Monoclinic W4Si3Ge from first principles

This crystal was modelled from Ti4Si3Ge (C2/m; itself made from TiSi by substitution) by replacing Ti by W.

How was it computed?
r2SCAN: meta-GGA DFT (our DFT code), gave the structure
PBEsol: plane-wave DFT (our DFT code), relaxed for itself

Computing times, on virtual CPUs of a shared AMD EPYC server
Method | k-points | One run
r2SCAN (our DFT code) | 6×6×14 | 91 s on 1 CPU
r2SCAN (GPAW) | 6×6×14 | not given
PBEsol (our DFT code) | 6×6×14 | 56 s on 1 CPU
OFR2 (VASP) | 6×6×14 | not given
r2SCAN+rVV10 (VASP) | 6×6×14 | not given
HSE06 (our DFT code) | 5×5×11 | 79 s on 4 CPUs
One run is the wall time to compute the 8-atom cell from scratch, at fixed geometry with those k-points, plus any analysis of its bands, orbitals and charges, which differs between methods.

The cell's proportions changed by 30% as it relaxed. To within 0.02 Å, the relaxed crystal has the higher symmetry Immm. In a test of crystals so near a higher symmetry, about one in twenty had stopped over 1 meV per atom short of its minimum. The resistivity is only the part that phonons cause in a perfect, ordered crystal, by the Boltzmann equation with harmonic phonons and no thermal expansion. In tests, half of 74 compounds measured 1.1 to 2 times r2SCAN's value, or 1.2 to 2.1 times PBEsol's, in part from their defects. A quarter measured more, carbides often several times as much, and a few about a third less than was computed. Spin-orbit coupling is left out, and can matter with W: in tests with Ta, W, Re, Ir and Pt, leaving it out put the resistivity 4 to 36% low. With a mean free path under about 3 nm a real metal's resistivity begins to saturate. That is left out, and may be why PBEsol puts titanium's and vanadium's about 25% high. The mean over directions is the inverse of the mean conductivity, and is near a polycrystal's value.

Where are the atoms?
data_W4Si3Ge
_symmetry_space_group_name_H-M 'C2/m'
_symmetry_Int_Tables_number 12
_cell_length_a 11.811
_cell_length_b 6.654
_cell_length_c 3.144
_cell_angle_alpha 90
_cell_angle_beta 105.4
_cell_angle_gamma 90
loop_
_atom_site_label
_atom_site_fract_x
_atom_site_fract_y
_atom_site_fract_z
Si1 0.2232 0 0.2228
Si2 0 0 0
W1 0.1233 0.238 0.6232
Ge1 0 0.5 0

What does the calculation predict?
Property | Method and value
Formation energy (eV/atom) | r2SCAN gives 0.151, PBEsol gives 0.042
Volume per atom (Å³) | r2SCAN gives 14.89, PBEsol gives 14.75
Resistivity from phonons at 300 K (mean over directions), in μΩ cm | PBEsol gives 43.6
Bulk modulus (GPa) | PBEsol gives 221

It has no band gap in r2SCAN, and the states at the Fermi level are mainly W d. It has none in HSE06 either.

What is known of its stability?
At 0 K, PBEsol finds no imaginary vibration in a supercell of 512 atoms. In r2SCAN it is unstable against its elements.